Relaxed structures: YScIn2N4

A uniaxial stress strained YScIn2N4 along [0001]. Positive strain is tensile. The atoms and the rest of the lattice relaxed, so that the only stress is the imposed one.

YScIn2N4 (R3m), -1% uniaxial strain along [0001], relaxed in PBEsol (Quantum ESPRESSO):
{"group": "R3m", "cell": {"a": 3.321, "c": 31.599}, "sites": [["In", "3a", 0, 0, 0.2495], ["In", "3a", 0, 0, 0.4987], ["N", "3a", 0, 0, 0.1226], ["N", "3a", 0, 0, 0.3784], ["N", "3a", 0, 0, 0.6243], ["N", "3a", 0, 0, 0.8736], ["Sc", "3a", 0, 0, 0.7522], ["Y", "3a", 0, 0, 0.0008]]}

YScIn2N4 (R3m), -1% uniaxial strain along [0001], relaxed in r2SCAN (VASP):
{"group": "R3m", "cell": {"a": 3.336, "c": 31.818}, "sites": [["In", "3a", 0, 0, 0.501], ["In", "3a", 0, 0, 0.7508], ["N", "3a", 0, 0, 0.1263], ["N", "3a", 0, 0, 0.3761], ["N", "3a", 0, 0, 0.6218], ["N", "3a", 0, 0, 0.8767], ["Sc", "3a", 0, 0, 0.2478], ["Y", "3a", 0, 0, 0.9994]]}

YScIn2N4 (R3m), -2% uniaxial strain along [0001], relaxed in PBEsol (Quantum ESPRESSO):
{"group": "R3m", "cell": {"a": 3.328, "c": 31.279}, "sites": [["In", "3a", 0, 0, 0.2495], ["In", "3a", 0, 0, 0.4987], ["N", "3a", 0, 0, 0.1226], ["N", "3a", 0, 0, 0.3784], ["N", "3a", 0, 0, 0.6242], ["N", "3a", 0, 0, 0.8735], ["Sc", "3a", 0, 0, 0.7523], ["Y", "3a", 0, 0, 0.0008]]}

YScIn2N4 (R3m), -2% uniaxial strain along [0001], relaxed in r2SCAN (VASP):
{"group": "R3m", "cell": {"a": 3.343, "c": 31.497}, "sites": [["In", "3a", 0, 0, 0.501], ["In", "3a", 0, 0, 0.7508], ["N", "3a", 0, 0, 0.1264], ["N", "3a", 0, 0, 0.3762], ["N", "3a", 0, 0, 0.6217], ["N", "3a", 0, 0, 0.8767], ["Sc", "3a", 0, 0, 0.2477], ["Y", "3a", 0, 0, 0.9994]]}

YScIn2N4 (R3m), -3% uniaxial strain along [0001], relaxed in PBEsol (Quantum ESPRESSO):
{"group": "R3m", "cell": {"a": 3.337, "c": 30.96}, "sites": [["In", "3a", 0, 0, 0.5013], ["In", "3a", 0, 0, 0.7505], ["N", "3a", 0, 0, 0.1265], ["N", "3a", 0, 0, 0.3758], ["N", "3a", 0, 0, 0.6216], ["N", "3a", 0, 0, 0.8774], ["Sc", "3a", 0, 0, 0.2477], ["Y", "3a", 0, 0, 0.9992]]}

YScIn2N4 (R3m), -3% uniaxial strain along [0001], relaxed in r2SCAN (VASP):
{"group": "R3m", "cell": {"a": 3.351, "c": 31.176}, "sites": [["In", "3a", 0, 0, 0.501], ["In", "3a", 0, 0, 0.7508], ["N", "3a", 0, 0, 0.1264], ["N", "3a", 0, 0, 0.3762], ["N", "3a", 0, 0, 0.6217], ["N", "3a", 0, 0, 0.8767], ["Sc", "3a", 0, 0, 0.2477], ["Y", "3a", 0, 0, 0.9994]]}

YScIn2N4 (R3m), -3% uniaxial strain along [0001], other dimensions held, relaxed in PBEsol (Quantum ESPRESSO):
{"group": "R3m", "cell": {"a": 3.313, "c": 30.96}, "sites": [["In", "3a", 0, 0, 0.2495], ["In", "3a", 0, 0, 0.4986], ["N", "3a", 0, 0, 0.1226], ["N", "3a", 0, 0, 0.3785], ["N", "3a", 0, 0, 0.6242], ["N", "3a", 0, 0, 0.8735], ["Sc", "3a", 0, 0, 0.7523], ["Y", "3a", 0, 0, 0.0008]]}

YScIn2N4 (R3m), -3% uniaxial strain along [0001], other dimensions held, relaxed in r2SCAN (VASP):
{"group": "R3m", "cell": {"a": 3.329, "c": 31.176}, "sites": [["In", "3a", 0, 0, 0.2492], ["In", "3a", 0, 0, 0.4989], ["N", "3a", 0, 0, 0.1233], ["N", "3a", 0, 0, 0.3783], ["N", "3a", 0, 0, 0.6238], ["N", "3a", 0, 0, 0.8736], ["Sc", "3a", 0, 0, 0.7523], ["Y", "3a", 0, 0, 0.0006]]}
